Relaxed structures: NiAgIn2

Films of NiAgIn2 were cut with (010) or (100) faces. Each has the bulk's composition, and bare surfaces. Indices refer to the conventional cell of the ordered crystal (Imm2). The in-plane lattice was held at the bulk's, and all atoms relaxed.

NiAgIn2 (Imm2), relaxed in r2SCAN+rVV10:
{"group": "Imm2", "cell": {"a": 2.92, "b": 4.305, "c": 11.755}, "sites": [["Ag", "2b", 0, 0.5, 0.6964], ["In", "2a", 0, 0, 0.5206], ["In", "2b", 0, 0.5, 0.3109], ["Ni", "2a", 0, 0, 0.9997]]}

The (010) surface of NiAgIn2 (Imm2), 10.8 Å film, relaxed in r2SCAN+rVV10:
20
Lattice="11.7549 0 0 0 2.92 0 0 0 21.6154" pbc="T T F"
Ag 3.932 0 6.289
In 10.997 1.46 6.597
Ni 6.081 1.46 6.686
In 8.189 0 6.965
In 2.242 1.46 8.111
Ni 0.152 0 8.645
In 5.404 0 8.701
Ag 9.645 1.46 9.203
Ag 3.146 0 10.808
In 7.742 0 10.808
In 0.388 1.46 10.808
Ni 5.489 1.46 10.808
Ag 9.645 1.46 12.413
In 5.404 0 12.915
Ni 0.152 0 12.97
In 2.242 1.46 13.504
In 8.189 0 14.65
Ni 6.081 1.46 14.93
In 10.997 1.46 15.019
Ag 3.932 0 15.327

The (100) surface of NiAgIn2 (Imm2), 8.8 Å film, relaxed in r2SCAN:
24
Lattice="4.3143 0 0 0 11.9512 0 0 0 20.309" pbc="T T F"
In 0 2.952 6.843
Ni 2.157 4.5 6.941
Ag 0 9.945 6.936
In 2.157 8.184 6.998
In 0 6.004 7.07
In 2.157 11.673 7.109
Ni 0 0.515 8.342
Ag 2.157 2.306 8.401
Ni 2.157 6.11 8.621
Ag 0 10.17 9.787
In 2.157 8.343 10.034
In 0 5.989 10.133
In 2.157 0.014 10.176
In 0 2.368 10.275
Ag 2.157 4.194 10.522
Ni 0 0.135 11.688
Ag 0 8.282 11.908
Ni 2.157 6.491 11.967
In 2.157 0.029 13.239
In 0 5.697 13.2
In 0 2.209 13.31
Ag 2.157 3.97 13.373
Ni 0 10.476 13.368
In 2.157 8.928 13.466

The (100) surface of NiAgIn2 (Imm2), 8.8 Å film, relaxed in PBEsol:
24
Lattice="4.3076 0 0 0 11.6025 0 0 0 20.309" pbc="T T F"
In 0 2.812 6.796
Ni 2.154 4.372 6.845
Ag 0 9.662 6.881
In 2.154 7.947 7.018
In 0 5.829 7.092
In 2.154 11.358 7.087
Ni 0 0.541 8.296
Ag 2.154 2.314 8.438
Ni 2.154 5.856 8.642
Ag 0 9.864 9.676
In 2.154 8.108 10.029
In 0 5.793 10.148
In 2.154 11.594 10.161
In 0 2.307 10.28
Ag 2.154 4.063 10.633
Ni 0 0.055 11.667
Ag 0 8.115 11.871
Ni 2.154 6.343 12.013
In 2.154 0.027 13.217
In 0 5.556 13.222
In 0 2.145 13.291
Ag 2.154 3.861 13.428
In 2.154 8.613 13.513
Ni 0 10.173 13.464

The (100) surface of NiAgIn2 (Imm2), 8.8 Å film, relaxed in r2SCAN+rVV10:
24
Lattice="4.3052 0 0 0 11.7549 0 0 0 20.309" pbc="T T F"
In 0 2.865 6.808
Ni 2.153 4.432 6.872
Ag 0 9.786 6.886
In 2.153 8.039 7.012
In 0 5.899 7.091
In 2.153 11.505 7.097
Ni 0 0.543 8.311
Ag 2.153 2.328 8.431
Ni 2.153 5.954 8.638
Ag 0 9.996 9.703
In 2.153 8.207 10.026
In 0 5.879 10.147
In 2.153 0.001 10.162
In 0 2.329 10.283
Ag 2.153 4.118 10.606
Ni 0 0.076 11.671
Ag 0 8.206 11.878
Ni 2.153 6.42 11.998
In 2.153 0.022 13.218
In 0 5.628 13.212
In 0 2.161 13.297
Ag 2.153 3.908 13.423
Ni 0 10.31 13.437
In 2.153 8.743 13.501
